Relaxed structures: K2Te

Hydrostatic pressure was applied to K2Te. The atoms and the lattice relaxed at each pressure.

K2Te (Fm-3m), relaxed in r2SCAN+D3(BJ) (GPAW):
{"group": "Fm-3m", "cell": {"a": 8.096}, "sites": [["K", "8c", 0.25, 0.25, 0.25], ["Te", "4a", 0, 0, 0]]}

K2Te (Fm-3m), at 1 GPa, relaxed in PBEsol (VASP):
{"group": "Fm-3m", "cell": {"a": 7.937}, "sites": [["K", "8c", 0.25, 0.25, 0.25], ["Te", "4a", 0, 0, 0]]}

K2Te (Fm-3m), at 1 GPa, relaxed in r2SCAN+D3(BJ) (GPAW):
{"group": "Fm-3m", "cell": {"a": 7.943}, "sites": [["K", "8c", 0.25, 0.25, 0.25], ["Te", "4a", 0, 0, 0]]}

K2Te (Fm-3m), at 2 GPa, relaxed in PBEsol (VASP):
{"group": "Fm-3m", "cell": {"a": 7.809}, "sites": [["K", "8c", 0.25, 0.25, 0.25], ["Te", "4a", 0, 0, 0]]}

K2Te (Fm-3m), at 2 GPa, relaxed in r2SCAN+D3(BJ) (GPAW):
{"group": "Fm-3m", "cell": {"a": 7.822}, "sites": [["K", "8c", 0.25, 0.25, 0.25], ["Te", "4a", 0, 0, 0]]}

K2Te (Fm-3m), at 3 GPa, relaxed in r2SCAN (VASP):
{"group": "Fm-3m", "cell": {"a": 7.787}, "sites": [["K", "8c", 0.25, 0.25, 0.25], ["Te", "4a", 0, 0, 0]]}

K2Te (Fm-3m), at 3 GPa, relaxed in PBEsol (VASP):
{"group": "Fm-3m", "cell": {"a": 7.704}, "sites": [["K", "8c", 0.25, 0.25, 0.25], ["Te", "4a", 0, 0, 0]]}

K2Te (Fm-3m), at 3 GPa, relaxed in r2SCAN+D3(BJ) (GPAW):
{"group": "Fm-3m", "cell": {"a": 7.722}, "sites": [["K", "8c", 0.25, 0.25, 0.25], ["Te", "4a", 0, 0, 0]]}

K2Te (Fm-3m), at 4 GPa, relaxed in PBEsol (VASP):
{"group": "Fm-3m", "cell": {"a": 7.615}, "sites": [["K", "8c", 0.25, 0.25, 0.25], ["Te", "4a", 0, 0, 0]]}

K2Te (Fm-3m), at 4 GPa, relaxed in LDA (ABINIT):
{"group": "Fm-3m", "cell": {"a": 7.502}, "sites": [["K", "8c", 0.25, 0.25, 0.25], ["Te", "4a", 0, 0, 0]]}

K2Te (Fm-3m), at 4 GPa, relaxed in r2SCAN+D3(BJ) (GPAW):
{"group": "Fm-3m", "cell": {"a": 7.636}, "sites": [["K", "8c", 0.25, 0.25, 0.25], ["Te", "4a", 0, 0, 0]]}
